Relaxed structures: GaAl2P2As

In GaAl2P2As, every As atom was replaced by N or Sb. Each began in the structure of GaAl2P2As, and the atoms and the lattice relaxed within its symmetry.

GaAl2P2As (Imm2), relaxed in LDA (GPAW):
{"group": "Imm2", "cell": {"a": 3.894, "b": 3.897, "c": 16.46}, "sites": [["Al", "2b", 0, 0.5, 0.0038], ["Al", "2b", 0, 0.5, 0.6667], ["As", "2a", 0, 0, 0.9169], ["Ga", "2b", 0, 0.5, 0.3296], ["P", "2a", 0, 0, 0.2476], ["P", "2a", 0, 0, 0.5853]]}

GaAl2P2As (Imm2), relaxed in r2SCAN+rVV10 (VASP):
{"group": "Imm2", "cell": {"a": 3.908, "b": 3.91, "c": 16.535}, "sites": [["Al", "2b", 0, 0.5, 0.3331], ["Al", "2b", 0, 0.5, 0.9963], ["As", "2a", 0, 0, 0.5834], ["Ga", "2b", 0, 0.5, 0.6705], ["P", "2a", 0, 0, 0.252], ["P", "2a", 0, 0, 0.9147]]}

GaAl2P2N (Imm2), relaxed in LDA (GPAW):
{"group": "Imm2", "cell": {"a": 3.595, "b": 3.648, "c": 15.079}, "sites": [["Al", "2a", 0, 0, 0.0232], ["Al", "2a", 0, 0, 0.3346], ["Ga", "2a", 0, 0, 0.6449], ["N", "2b", 0, 0.5, 0.5779], ["P", "2b", 0, 0.5, 0.2404], ["P", "2b", 0, 0.5, 0.929]]}

GaAl2P2Sb (Imm2), relaxed in LDA (GPAW):
{"group": "Imm2", "cell": {"a": 3.999, "b": 4.001, "c": 16.861}, "sites": [["Al", "2a", 0, 0, 0.0126], ["Al", "2a", 0, 0, 0.667], ["Ga", "2a", 0, 0, 0.3213], ["P", "2b", 0, 0.5, 0.2432], ["P", "2b", 0, 0.5, 0.5899], ["Sb", "2b", 0, 0.5, 0.916]]}

GaAl2P2Sb (Imm2), relaxed in r2SCAN+rVV10 (VASP):
{"group": "Imm2", "cell": {"a": 4.022, "b": 4.023, "c": 16.985}, "sites": [["Al", "2b", 0, 0.5, 0.3329], ["Al", "2b", 0, 0.5, 0.9869], ["Ga", "2b", 0, 0.5, 0.6794], ["P", "2a", 0, 0, 0.2568], ["P", "2a", 0, 0, 0.9098], ["Sb", "2a", 0, 0, 0.5841]]}

GaAl2P2Sb (Imm2), held on the lattice of GaAl2P2As, relaxed in LDA (GPAW):
{"group": "Imm2", "cell": {"a": 3.894, "b": 3.897, "c": 16.461}, "sites": [["Al", "2a", 0, 0, 0.0131], ["Al", "2a", 0, 0, 0.6669], ["Ga", "2a", 0, 0, 0.3209], ["P", "2b", 0, 0.5, 0.243], ["P", "2b", 0, 0.5, 0.59], ["Sb", "2b", 0, 0.5, 0.9161]]}
